Relaxed structures: PtNi2Ge4

In PtNi2Ge4, every Ni atom was replaced by V, Co, Pd or Ir. Each began in the structure of PtNi2Ge4, and the atoms and the lattice relaxed within its symmetry.

PtNi2Ge4 (R-3m), relaxed in r2SCAN+rVV10:
{"group": "R-3m", "cell": {"a": 3.803, "c": 25.326}, "sites": [["Ge", "6c", 0, 0, 0.1971], ["Ge", "6c", 0, 0, 0.3869], ["Ni", "6c", 0, 0, 0.1011], ["Pt", "3a", 0, 0, 0]]}

PtNi2Ge4 (R-3m), relaxed in HISS:
{"group": "R-3m", "cell": {"a": 3.777, "c": 25.317}, "sites": [["Ge", "6c", 0, 0, 0.1967], ["Ge", "6c", 0, 0, 0.3875], ["Ni", "6c", 0, 0, 0.1012], ["Pt", "3a", 0, 0, 0]]}

PtV2Ge4 (R-3m), spin-polarized, relaxed in PBEsol (doubtful: it relaxed to a cell whose proportions differ from the given one's by over 8%):
{"group": "R-3m", "cell": {"a": 3.577, "c": 30.322}, "sites": [["Ge", "6c", 0, 0, 0.1899], ["Ge", "6c", 0, 0, 0.3802], ["Pt", "3a", 0, 0, 0], ["V", "6c", 0, 0, 0.0959]]}

PtV2Ge4 (R-3m), spin-polarized, relaxed in r2SCAN+rVV10:
{"group": "R-3m", "cell": {"a": 3.708, "c": 29.538}, "sites": [["Ge", "6c", 0, 0, 0.1899], ["Ge", "6c", 0, 0, 0.378], ["Pt", "3a", 0, 0, 0], ["V", "6c", 0, 0, 0.0956]]}

PtV2Ge4 (R-3m), spin-polarized, relaxed in HSE06 (doubtful):
{"group": "R-3m", "cell": {"a": 3.821, "c": 29.137}, "sites": [["Ge", "6c", 0, 0, 0.189], ["Ge", "6c", 0, 0, 0.375], ["Pt", "3a", 0, 0, 0], ["V", "6c", 0, 0, 0.0949]]}

PtV2Ge4 (R-3m), spin-polarized, relaxed in HISS (doubtful):
{"group": "R-3m", "cell": {"a": 3.819, "c": 29.342}, "sites": [["Ge", "6c", 0, 0, 0.1883], ["Ge", "6c", 0, 0, 0.3738], ["Pt", "3a", 0, 0, 0], ["V", "6c", 0, 0, 0.0946]]}

PtCo2Ge4 (R-3m), relaxed in PBEsol:
{"group": "R-3m", "cell": {"a": 3.728, "c": 25.72}, "sites": [["Co", "6c", 0, 0, 0.1002], ["Ge", "6c", 0, 0, 0.1962], ["Ge", "6c", 0, 0, 0.3879], ["Pt", "3a", 0, 0, 0]]}

PtCo2Ge4 (R-3m), relaxed in r2SCAN+rVV10:
{"group": "R-3m", "cell": {"a": 3.727, "c": 25.735}, "sites": [["Co", "6c", 0, 0, 0.1004], ["Ge", "6c", 0, 0, 0.1958], ["Ge", "6c", 0, 0, 0.388], ["Pt", "3a", 0, 0, 0]]}

PtCo2Ge4 (R-3m), relaxed in HSE06:
{"group": "R-3m", "cell": {"a": 3.71, "c": 25.933}, "sites": [["Co", "6c", 0, 0, 0.1005], ["Ge", "6c", 0, 0, 0.1958], ["Ge", "6c", 0, 0, 0.3878], ["Pt", "3a", 0, 0, 0]]}

PtCo2Ge4 (R-3m), relaxed in HISS:
{"group": "R-3m", "cell": {"a": 3.685, "c": 25.842}, "sites": [["Co", "6c", 0, 0, 0.1005], ["Ge", "6c", 0, 0, 0.1954], ["Ge", "6c", 0, 0, 0.3882], ["Pt", "3a", 0, 0, 0]]}

PtPd2Ge4 (R-3m), relaxed in PBEsol:
{"group": "R-3m", "cell": {"a": 3.936, "c": 27.012}, "sites": [["Ge", "6c", 0, 0, 0.1956], ["Ge", "6c", 0, 0, 0.3792], ["Pd", "6c", 0, 0, 0.0996], ["Pt", "3a", 0, 0, 0]]}

PtPd2Ge4 (R-3m), relaxed in r2SCAN+rVV10:
{"group": "R-3m", "cell": {"a": 3.93, "c": 27.169}, "sites": [["Ge", "6c", 0, 0, 0.1948], ["Ge", "6c", 0, 0, 0.3788], ["Pd", "6c", 0, 0, 0.0995], ["Pt", "3a", 0, 0, 0]]}

PtPd2Ge4 (R-3m), relaxed in HSE06:
{"group": "R-3m", "cell": {"a": 3.939, "c": 27.174}, "sites": [["Ge", "6c", 0, 0, 0.1949], ["Ge", "6c", 0, 0, 0.3785], ["Pd", "6c", 0, 0, 0.0993], ["Pt", "3a", 0, 0, 0]]}

PtPd2Ge4 (R-3m), relaxed in HISS:
{"group": "R-3m", "cell": {"a": 3.918, "c": 27.175}, "sites": [["Ge", "6c", 0, 0, 0.1943], ["Ge", "6c", 0, 0, 0.378], ["Pd", "6c", 0, 0, 0.0991], ["Pt", "3a", 0, 0, 0]]}

PtIr2Ge4 (R-3m), relaxed in PBEsol:
{"group": "R-3m", "cell": {"a": 3.882, "c": 26.965}, "sites": [["Ge", "6c", 0, 0, 0.1964], ["Ge", "6c", 0, 0, 0.3816], ["Ir", "6c", 0, 0, 0.0999], ["Pt", "3a", 0, 0, 0]]}

PtIr2Ge4 (R-3m), relaxed in r2SCAN+rVV10:
{"group": "R-3m", "cell": {"a": 3.877, "c": 26.994}, "sites": [["Ge", "6c", 0, 0, 0.1961], ["Ge", "6c", 0, 0, 0.3814], ["Ir", "6c", 0, 0, 0.1003], ["Pt", "3a", 0, 0, 0]]}

PtIr2Ge4 (R-3m), relaxed in HSE06:
{"group": "R-3m", "cell": {"a": 3.882, "c": 26.974}, "sites": [["Ge", "6c", 0, 0, 0.1961], ["Ge", "6c", 0, 0, 0.3816], ["Ir", "6c", 0, 0, 0.1004], ["Pt", "3a", 0, 0, 0]]}

PtIr2Ge4 (R-3m), relaxed in HISS:
{"group": "R-3m", "cell": {"a": 3.862, "c": 26.87}, "sites": [["Ge", "6c", 0, 0, 0.1958], ["Ge", "6c", 0, 0, 0.3815], ["Ir", "6c", 0, 0, 0.1005], ["Pt", "3a", 0, 0, 0]]}

PtV2Ge4 (R-3m), held on the lattice of PtNi2Ge4, spin-polarized, relaxed in r2SCAN:
{"group": "R-3m", "cell": {"a": 3.817, "c": 25.404}, "sites": [["Ge", "6c", 0, 0, 0.1932], ["Ge", "6c", 0, 0, 0.38], ["Pt", "3a", 0, 0, 0], ["V", "6c", 0, 0, 0.0972]]}

PtV2Ge4 (R-3m), held on the lattice of PtNi2Ge4, spin-polarized, relaxed in PBEsol:
{"group": "R-3m", "cell": {"a": 3.808, "c": 25.314}, "sites": [["Ge", "6c", 0, 0, 0.1938], ["Ge", "6c", 0, 0, 0.3809], ["Pt", "3a", 0, 0, 0], ["V", "6c", 0, 0, 0.0971]]}

PtV2Ge4 (R-3m), held on the lattice of PtNi2Ge4, spin-polarized, relaxed in r2SCAN+rVV10:
{"group": "R-3m", "cell": {"a": 3.803, "c": 25.326}, "sites": [["Ge", "6c", 0, 0, 0.1932], ["Ge", "6c", 0, 0, 0.3801], ["Pt", "3a", 0, 0, 0], ["V", "6c", 0, 0, 0.0972]]}

PtV2Ge4 (R-3m), held on the lattice of PtNi2Ge4, spin-polarized, relaxed in HSE06:
{"group": "R-3m", "cell": {"a": 3.803, "c": 25.417}, "sites": [["Ge", "6c", 0, 0, 0.193], ["Ge", "6c", 0, 0, 0.3786], ["Pt", "3a", 0, 0, 0], ["V", "6c", 0, 0, 0.0971]]}

PtV2Ge4 (R-3m), held on the lattice of PtNi2Ge4, spin-polarized, relaxed in HISS:
{"group": "R-3m", "cell": {"a": 3.777, "c": 25.314}, "sites": [["Ge", "6c", 0, 0, 0.1928], ["Ge", "6c", 0, 0, 0.3778], ["Pt", "3a", 0, 0, 0], ["V", "6c", 0, 0, 0.0969]]}
